Relaxed structures: GaAlP2

Hydrostatic pressure was applied to GaAlP2. The atoms and the lattice relaxed at each pressure.

GaAlP2 (P3m1), relaxed in LDA (GPAW):
{"group": "P3m1", "cell": {"a": 3.834, "c": 12.617}, "sites": [["Al", "1b", "1/3", "2/3", 0.5], ["Al", "1c", "2/3", "1/3", 0.7497], ["Ga", "1b", "1/3", "2/3", 0.0004], ["Ga", "1c", "2/3", "1/3", 0.2506], ["P", "1b", "1/3", "2/3", 0.1875], ["P", "1b", "1/3", "2/3", 0.6872], ["P", "1c", "2/3", "1/3", 0.4379], ["P", "1c", "2/3", "1/3", 0.9367]]}

GaAlP2 (P3m1), relaxed in rSCAN (VASP):
{"group": "P3m1", "cell": {"a": 3.851, "c": 12.675}, "sites": [["Al", "1b", "1/3", "2/3", 0.4997], ["Al", "1c", "2/3", "1/3", 0.7499], ["Ga", "1b", "1/3", "2/3", 0.0008], ["Ga", "1c", "2/3", "1/3", 0.2505], ["P", "1b", "1/3", "2/3", 0.1876], ["P", "1b", "1/3", "2/3", 0.687], ["P", "1c", "2/3", "1/3", 0.4373], ["P", "1c", "2/3", "1/3", 0.9373]]}

GaAlP2 (P3m1), at 2 GPa, relaxed in r2SCAN (VASP):
{"group": "P3m1", "cell": {"a": 3.823, "c": 12.597}, "sites": [["Al", "1b", "1/3", "2/3", 0.4998], ["Al", "1c", "2/3", "1/3", 0.7502], ["Ga", "1b", "1/3", "2/3", 0.0008], ["Ga", "1c", "2/3", "1/3", 0.2502], ["P", "1b", "1/3", "2/3", 0.1874], ["P", "1b", "1/3", "2/3", 0.6871], ["P", "1c", "2/3", "1/3", 0.4371], ["P", "1c", "2/3", "1/3", 0.9374]]}

GaAlP2 (P3m1), at 2 GPa, relaxed in PBEsol (VASP):
{"group": "P3m1", "cell": {"a": 3.818, "c": 12.572}, "sites": [["Al", "1b", "1/3", "2/3", 0.4996], ["Al", "1c", "2/3", "1/3", 0.7504], ["Ga", "1b", "1/3", "2/3", 0.0009], ["Ga", "1c", "2/3", "1/3", 0.2499], ["P", "1b", "1/3", "2/3", 0.1875], ["P", "1b", "1/3", "2/3", 0.6871], ["P", "1c", "2/3", "1/3", 0.4365], ["P", "1c", "2/3", "1/3", 0.938]]}

GaAlP2 (P3m1), at 4 GPa, relaxed in r2SCAN (VASP):
{"group": "P3m1", "cell": {"a": 3.798, "c": 12.517}, "sites": [["Al", "1b", "1/3", "2/3", 0.4998], ["Al", "1c", "2/3", "1/3", 0.7502], ["Ga", "1b", "1/3", "2/3", 0.0009], ["Ga", "1c", "2/3", "1/3", 0.2502], ["P", "1b", "1/3", "2/3", 0.1874], ["P", "1b", "1/3", "2/3", 0.6871], ["P", "1c", "2/3", "1/3", 0.437], ["P", "1c", "2/3", "1/3", 0.9375]]}

GaAlP2 (P3m1), at 4 GPa, relaxed in PBEsol (VASP):
{"group": "P3m1", "cell": {"a": 3.791, "c": 12.49}, "sites": [["Al", "1b", "1/3", "2/3", 0.4997], ["Al", "1c", "2/3", "1/3", 0.7505], ["Ga", "1b", "1/3", "2/3", 0.001], ["Ga", "1c", "2/3", "1/3", 0.2499], ["P", "1b", "1/3", "2/3", 0.1874], ["P", "1b", "1/3", "2/3", 0.6871], ["P", "1c", "2/3", "1/3", 0.4364], ["P", "1c", "2/3", "1/3", 0.938]]}

GaAlP2 (P3m1), at 6 GPa, relaxed in r2SCAN (VASP):
{"group": "P3m1", "cell": {"a": 3.775, "c": 12.446}, "sites": [["Al", "1b", "1/3", "2/3", 0.4999], ["Al", "1c", "2/3", "1/3", 0.7503], ["Ga", "1b", "1/3", "2/3", 0.0009], ["Ga", "1c", "2/3", "1/3", 0.2502], ["P", "1b", "1/3", "2/3", 0.1874], ["P", "1b", "1/3", "2/3", 0.687], ["P", "1c", "2/3", "1/3", 0.4369], ["P", "1c", "2/3", "1/3", 0.9375]]}

GaAlP2 (P3m1), at 6 GPa, relaxed in PBEsol (VASP):
{"group": "P3m1", "cell": {"a": 3.767, "c": 12.416}, "sites": [["Al", "1b", "1/3", "2/3", 0.4997], ["Al", "1c", "2/3", "1/3", 0.7506], ["Ga", "1b", "1/3", "2/3", 0.001], ["Ga", "1c", "2/3", "1/3", 0.2499], ["P", "1b", "1/3", "2/3", 0.1874], ["P", "1b", "1/3", "2/3", 0.687], ["P", "1c", "2/3", "1/3", 0.4363], ["P", "1c", "2/3", "1/3", 0.938]]}

GaAlP2 (P3m1), at 8 GPa, relaxed in r2SCAN (VASP):
{"group": "P3m1", "cell": {"a": 3.753, "c": 12.381}, "sites": [["Al", "1b", "1/3", "2/3", 0.4999], ["Al", "1c", "2/3", "1/3", 0.7504], ["Ga", "1b", "1/3", "2/3", 0.001], ["Ga", "1c", "2/3", "1/3", 0.2502], ["P", "1b", "1/3", "2/3", 0.1873], ["P", "1b", "1/3", "2/3", 0.687], ["P", "1c", "2/3", "1/3", 0.4368], ["P", "1c", "2/3", "1/3", 0.9375]]}

GaAlP2 (P3m1), at 8 GPa, relaxed in PBEsol (VASP):
{"group": "P3m1", "cell": {"a": 3.744, "c": 12.349}, "sites": [["Al", "1b", "1/3", "2/3", 0.4998], ["Al", "1c", "2/3", "1/3", 0.7506], ["Ga", "1b", "1/3", "2/3", 0.0011], ["Ga", "1c", "2/3", "1/3", 0.2499], ["P", "1b", "1/3", "2/3", 0.1874], ["P", "1b", "1/3", "2/3", 0.687], ["P", "1c", "2/3", "1/3", 0.4362], ["P", "1c", "2/3", "1/3", 0.938]]}

GaAlP2 (P3m1), at 8 GPa, relaxed in LDA (GPAW):
{"group": "P3m1", "cell": {"a": 3.737, "c": 12.322}, "sites": [["Al", "1b", "1/3", "2/3", 0.5003], ["Al", "1c", "2/3", "1/3", 0.7497], ["Ga", "1b", "1/3", "2/3", 0.0005], ["Ga", "1c", "2/3", "1/3", 0.2508], ["P", "1b", "1/3", "2/3", 0.1874], ["P", "1b", "1/3", "2/3", 0.687], ["P", "1c", "2/3", "1/3", 0.4379], ["P", "1c", "2/3", "1/3", 0.9364]]}

GaAlP2 (P3m1), at 8 GPa, relaxed in rSCAN (VASP):
{"group": "P3m1", "cell": {"a": 3.749, "c": 12.374}, "sites": [["Al", "1b", "1/3", "2/3", 0.5], ["Al", "1c", "2/3", "1/3", 0.7504], ["Ga", "1b", "1/3", "2/3", 0.0009], ["Ga", "1c", "2/3", "1/3", 0.2501], ["P", "1b", "1/3", "2/3", 0.1873], ["P", "1b", "1/3", "2/3", 0.6871], ["P", "1c", "2/3", "1/3", 0.4368], ["P", "1c", "2/3", "1/3", 0.9374]]}
